Relaxed structures: LaYSc2O6

In LaYSc2O6, every La atom was replaced by Al, Ti or Lu. Each began in the structure of LaYSc2O6, and the atoms and the lattice relaxed within its symmetry.

LuYSc2O6 (P4/mmm), unstable to distortion according to a learned potential, relaxed in PBEsol (VASP):
{"group": "P4/mmm", "cell": {"a": 3.962, "c": 7.924}, "sites": [["Lu", "1d", 0.5, 0.5, 0.5], ["O", "1a", 0, 0, 0], ["O", "1b", 0, 0, 0.5], ["O", "4i", 0, 0.5, 0.2533], ["Sc", "2g", 0, 0, 0.2514], ["Y", "1c", 0.5, 0.5, 0]]}

LuYSc2O6 (P4/mmm), held on the lattice of LaYSc2O6, relaxed in PBEsol (VASP):
{"group": "P4/mmm", "cell": {"a": 4.002, "c": 8.0}, "sites": [["Lu", "1d", 0.5, 0.5, 0.5], ["O", "1a", 0, 0, 0], ["O", "1b", 0, 0, 0.5], ["O", "4i", 0, 0.5, 0.2533], ["Sc", "2g", 0, 0, 0.2515], ["Y", "1c", 0.5, 0.5, 0]]}
